Relaxed structures: InNbS3

Biaxial strain was applied to InNbS3 in the (100) plane. Positive strain is tensile. Indices refer to the conventional cell of the ordered crystal (P21/m). The atoms and the rest of the lattice relaxed, so that the only stress is the imposed one.

InNbS3 (P21/m), -1% biaxial strain in the (100) plane, relaxed in r2SCAN+D3(BJ) (VASP):
{"group": "P2_1/m", "cell": {"a": 7.728, "b": 3.319, "c": 8.021, "beta": 110.39}, "sites": [["In", "2e", 0.2232, 0.25, 0.0198], ["Nb", "2e", 0.2621, 0.25, 0.537], ["S", "2e", 0.0237, 0.75, 0.3575], ["S", "2e", 0.3619, 0.75, 0.7903], ["S", "2e", 0.3757, 0.75, 0.3599]]}

InNbS3 (P21/m), -1% biaxial strain in the (100) plane, relaxed in rev-vdW-DF2 (VASP):
{"group": "P2_1/m", "cell": {"a": 7.758, "b": 3.321, "c": 8.079, "beta": 110.05}, "sites": [["In", "2e", 0.2224, 0.25, 0.0226], ["Nb", "2e", 0.2615, 0.25, 0.5366], ["S", "2e", 0.0241, 0.75, 0.3575], ["S", "2e", 0.361, 0.75, 0.7874], ["S", "2e", 0.3777, 0.75, 0.3615]]}

InNbS3 (P21/m), -0.5% biaxial strain in the (100) plane, relaxed in r2SCAN+D3(BJ) (VASP):
{"group": "P2_1/m", "cell": {"a": 7.722, "b": 3.335, "c": 8.061, "beta": 110.71}, "sites": [["In", "2e", 0.2248, 0.25, 0.0194], ["Nb", "2e", 0.2622, 0.25, 0.5366], ["S", "2e", 0.0229, 0.75, 0.3582], ["S", "2e", 0.3627, 0.75, 0.7891], ["S", "2e", 0.3747, 0.75, 0.3603]]}

InNbS3 (P21/m), -0.5% biaxial strain in the (100) plane, relaxed in rev-vdW-DF2 (VASP):
{"group": "P2_1/m", "cell": {"a": 7.751, "b": 3.337, "c": 8.119, "beta": 110.38}, "sites": [["In", "2e", 0.224, 0.25, 0.0222], ["Nb", "2e", 0.2617, 0.25, 0.5362], ["S", "2e", 0.0232, 0.75, 0.3583], ["S", "2e", 0.3616, 0.75, 0.7862], ["S", "2e", 0.3767, 0.75, 0.3617]]}

InNbS3 (P21/m), +0.5% biaxial strain in the (100) plane, relaxed in r2SCAN+D3(BJ) (VASP):
{"group": "P2_1/m", "cell": {"a": 7.71, "b": 3.369, "c": 8.147, "beta": 111.38}, "sites": [["In", "2e", 0.2276, 0.25, 0.0185], ["Nb", "2e", 0.2626, 0.25, 0.5357], ["S", "2e", 0.0212, 0.75, 0.3598], ["S", "2e", 0.3641, 0.75, 0.7864], ["S", "2e", 0.3727, 0.75, 0.3611]]}

InNbS3 (P21/m), +0.5% biaxial strain in the (100) plane, relaxed in rev-vdW-DF2 (VASP):
{"group": "P2_1/m", "cell": {"a": 7.738, "b": 3.371, "c": 8.205, "beta": 111.03}, "sites": [["In", "2e", 0.2266, 0.25, 0.021], ["Nb", "2e", 0.2621, 0.25, 0.5353], ["S", "2e", 0.0216, 0.75, 0.36], ["S", "2e", 0.3626, 0.75, 0.7834], ["S", "2e", 0.3746, 0.75, 0.3623]]}

InNbS3 (P21/m), +1% biaxial strain in the (100) plane, relaxed in r2SCAN+D3(BJ) (VASP):
{"group": "P2_1/m", "cell": {"a": 7.704, "b": 3.386, "c": 8.187, "beta": 111.68}, "sites": [["In", "2e", 0.2287, 0.25, 0.0181], ["Nb", "2e", 0.2628, 0.25, 0.5352], ["S", "2e", 0.0205, 0.75, 0.3606], ["S", "2e", 0.3647, 0.75, 0.7851], ["S", "2e", 0.3718, 0.75, 0.3614]]}

InNbS3 (P21/m), +1% biaxial strain in the (100) plane, relaxed in rev-vdW-DF2 (VASP):
{"group": "P2_1/m", "cell": {"a": 7.733, "b": 3.388, "c": 8.246, "beta": 111.37}, "sites": [["In", "2e", 0.2279, 0.25, 0.0205], ["Nb", "2e", 0.2623, 0.25, 0.5348], ["S", "2e", 0.0208, 0.75, 0.3607], ["S", "2e", 0.3632, 0.75, 0.7822], ["S", "2e", 0.3736, 0.75, 0.3626]]}

InNbS3 (P21/m), +1% biaxial strain in the (100) plane, other dimensions held, relaxed in r2SCAN+D3(BJ) (VASP):
{"group": "P2_1/m", "cell": {"a": 7.724, "b": 3.386, "c": 8.187, "beta": 111.24}, "sites": [["In", "2e", 0.2298, 0.25, 0.0181], ["Nb", "2e", 0.2623, 0.25, 0.5349], ["S", "2e", 0.0218, 0.75, 0.3607], ["S", "2e", 0.3631, 0.75, 0.7842], ["S", "2e", 0.3732, 0.75, 0.3622]]}

InNbS3 (P21/m), +1% biaxial strain in the (100) plane, other dimensions held, relaxed in rev-vdW-DF2 (VASP):
{"group": "P2_1/m", "cell": {"a": 7.754, "b": 3.388, "c": 8.246, "beta": 110.91}, "sites": [["In", "2e", 0.229, 0.25, 0.0211], ["Nb", "2e", 0.2618, 0.25, 0.5345], ["S", "2e", 0.0221, 0.75, 0.3608], ["S", "2e", 0.3614, 0.75, 0.7812], ["S", "2e", 0.3751, 0.75, 0.3633]]}
